Relaxed structures: LaZn4Ga2

In LaZn4Ga2 at 5 GPa, every La atom was replaced by Y or Er. Each began in the structure of LaZn4Ga2, and the atoms and the lattice relaxed at 5 GPa within its symmetry.

LaZn4Ga2 (Cmmm), at 5 GPa, relaxed in r2SCAN+SOC (our DFT code):
{"group": "Cmmm", "cell": {"a": 4.159, "b": 13.86, "c": 4.132}, "sites": [["Ga", "4j", 0, 0.4108, 0.5], ["La", "2a", 0, 0, 0], ["Zn", "4i", 0, 0.307, 0], ["Zn", "4j", 0, 0.1878, 0.5]]}

LaZn4Ga2 (Cmmm), at 5 GPa, relaxed in HSE12s (our DFT code):
{"group": "Cmmm", "cell": {"a": 4.164, "b": 14.271, "c": 4.142}, "sites": [["Ga", "4j", 0, 0.4131, 0.5], ["La", "2a", 0, 0, 0], ["Zn", "4i", 0, 0.3091, 0], ["Zn", "4j", 0, 0.1867, 0.5]]}

LaZn4Ga2 (Cmmm), at 5 GPa, relaxed in LDA (CP2K):
{"group": "Cmmm", "cell": {"a": 4.077, "b": 13.757, "c": 4.051}, "sites": [["Ga", "4j", 0, 0.4115, 0.5], ["La", "2a", 0, 0, 0], ["Zn", "4i", 0, 0.3068, 0], ["Zn", "4j", 0, 0.188, 0.5]]}

YZn4Ga2 (Cmmm), at 5 GPa, relaxed in r2SCAN (our DFT code):
{"group": "Cmmm", "cell": {"a": 3.991, "b": 14.221, "c": 3.955}, "sites": [["Ga", "4j", 0, 0.416, 0.5], ["Y", "2a", 0, 0, 0], ["Zn", "4i", 0, 0.3094, 0], ["Zn", "4j", 0, 0.1864, 0.5]]}

YZn4Ga2 (Cmmm), at 5 GPa, relaxed in PBEsol (our DFT code):
{"group": "Cmmm", "cell": {"a": 3.952, "b": 14.213, "c": 3.92}, "sites": [["Ga", "4j", 0, 0.4165, 0.5], ["Y", "2a", 0, 0, 0], ["Zn", "4i", 0, 0.3096, 0], ["Zn", "4j", 0, 0.1865, 0.5]]}

YZn4Ga2 (Cmmm), at 5 GPa, relaxed in r2SCAN+SOC (our DFT code):
{"group": "Cmmm", "cell": {"a": 3.99, "b": 14.219, "c": 3.956}, "sites": [["Ga", "4j", 0, 0.416, 0.5], ["Y", "2a", 0, 0, 0], ["Zn", "4i", 0, 0.3094, 0], ["Zn", "4j", 0, 0.1864, 0.5]]}

YZn4Ga2 (Cmmm), at 5 GPa, relaxed in HSE12s (our DFT code):
{"group": "Cmmm", "cell": {"a": 4.024, "b": 14.439, "c": 4.004}, "sites": [["Ga", "4j", 0, 0.4171, 0.5], ["Y", "2a", 0, 0, 0], ["Zn", "4i", 0, 0.311, 0], ["Zn", "4j", 0, 0.1856, 0.5]]}

YZn4Ga2 (Cmmm), at 5 GPa, relaxed in HSE06 (our DFT code):
{"group": "Cmmm", "cell": {"a": 4.017, "b": 14.375, "c": 3.991}, "sites": [["Ga", "4j", 0, 0.4168, 0.5], ["Y", "2a", 0, 0, 0], ["Zn", "4i", 0, 0.3106, 0], ["Zn", "4j", 0, 0.1856, 0.5]]}

YZn4Ga2 (Cmmm), at 5 GPa, relaxed in LDA (CP2K):
{"group": "Cmmm", "cell": {"a": 3.917, "b": 14.077, "c": 3.88}, "sites": [["Ga", "4j", 0, 0.4166, 0.5], ["Y", "2a", 0, 0, 0], ["Zn", "4i", 0, 0.3094, 0], ["Zn", "4j", 0, 0.1862, 0.5]]}
